Relaxed structures: LiNbO3

Biaxial strain was applied to LiNbO3 in the (001) plane. Positive strain is tensile. Indices refer to the conventional cell of the ordered crystal (C2/m). The atoms and the rest of the lattice relaxed, so that the only stress is the imposed one.

LiNbO3 (C2/m), -1% biaxial strain in the (001) plane, relaxed in PBE (Quantum ESPRESSO):
{"group": "C2/m", "cell": {"a": 5.04, "b": 9.662, "c": 5.142, "beta": 100.82}, "sites": [["Li", "4h", 0, 0.3316, 0.5], ["Nb", "4g", 0, 0.1558, 0], ["O", "4i", 0.1955, 0, 0.2004], ["O", "8j", 0.2461, 0.2076, 0.7652]]}

LiNbO3 (C2/m), +1% biaxial strain in the (001) plane, relaxed in PBE (Quantum ESPRESSO):
{"group": "C2/m", "cell": {"a": 5.142, "b": 9.858, "c": 5.171, "beta": 98.27}, "sites": [["Li", "4h", 0, 0.3209, 0.5], ["Nb", "4g", 0, 0.1548, 0], ["O", "4i", 0.1809, 0, 0.1917], ["O", "8j", 0.2437, 0.2131, 0.7664]]}

LiNbO3 (C2/m), +2% biaxial strain in the (001) plane, relaxed in PBE (Quantum ESPRESSO):
{"group": "C2/m", "cell": {"a": 5.194, "b": 9.955, "c": 5.191, "beta": 96.82}, "sites": [["Li", "4h", 0, 0.3157, 0.5], ["Nb", "4g", 0, 0.1543, 0], ["O", "4i", 0.1741, 0, 0.1871], ["O", "8j", 0.2416, 0.216, 0.7669]]}

LiNbO3 (C2/m), +2% biaxial strain in the (001) plane, other dimensions held, relaxed in PBE (Quantum ESPRESSO):
{"group": "C2/m", "cell": {"a": 5.192, "b": 9.955, "c": 5.157, "beta": 99.77}, "sites": [["Li", "4h", 0, 0.323, 0.5], ["Nb", "4g", 0, 0.1549, 0], ["O", "4i", 0.1828, 0, 0.1926], ["O", "8j", 0.2363, 0.2142, 0.7662]]}
